Relaxed structures: WTiO4

Biaxial strain was applied to WTiO4 in the (001) plane. Positive strain is tensile. Indices refer to the conventional cell of the ordered crystal (Cmmm). On the tetragonal axes of the simpler crystal in which Ti and W aren't told apart, (001) is of the type {001}. The atoms and the rest of the lattice relaxed, so that the only stress is the imposed one.

WTiO4 (Cmmm), -1.5% biaxial strain in the (001) plane, relaxed in PBEsol (Quantum ESPRESSO):
{"group": "Cmmm", "cell": {"a": 6.528, "b": 6.755, "c": 2.878}, "sites": [["O", "4h", 0.2024, 0.5, 0.5], ["O", "4i", 0, 0.2084, 0], ["Ti", "2b", 0, 0.5, 0], ["W", "2d", 0, 0, 0.5]]}

WTiO4 (Cmmm), -0.75% biaxial strain in the (001) plane, relaxed in PBEsol (Quantum ESPRESSO):
{"group": "Cmmm", "cell": {"a": 6.578, "b": 6.806, "c": 2.857}, "sites": [["O", "4h", 0.2035, 0.5, 0.5], ["O", "4i", 0, 0.2089, 0], ["Ti", "2b", 0, 0.5, 0], ["W", "2d", 0, 0, 0.5]]}

WTiO4 (Cmmm), +0.75% biaxial strain in the (001) plane, relaxed in PBEsol (Quantum ESPRESSO):
{"group": "Cmmm", "cell": {"a": 6.677, "b": 6.909, "c": 2.819}, "sites": [["O", "4h", 0.2056, 0.5, 0.5], ["O", "4i", 0, 0.2094, 0], ["Ti", "2b", 0, 0.5, 0], ["W", "2d", 0, 0, 0.5]]}

WTiO4 (Cmmm), +1.5% biaxial strain in the (001) plane, relaxed in PBEsol (Quantum ESPRESSO):
{"group": "Cmmm", "cell": {"a": 6.727, "b": 6.961, "c": 2.802}, "sites": [["O", "4h", 0.2066, 0.5, 0.5], ["O", "4i", 0, 0.2095, 0], ["Ti", "2b", 0, 0.5, 0], ["W", "2d", 0, 0, 0.5]]}

WTiO4 (Cmmm), +1.5% biaxial strain in the (001) plane, other dimensions held, relaxed in PBEsol (Quantum ESPRESSO):
{"group": "Cmmm", "cell": {"a": 6.727, "b": 6.961, "c": 2.837}, "sites": [["O", "4h", 0.2057, 0.5, 0.5], ["O", "4i", 0, 0.208, 0], ["Ti", "2b", 0, 0.5, 0], ["W", "2d", 0, 0, 0.5]]}
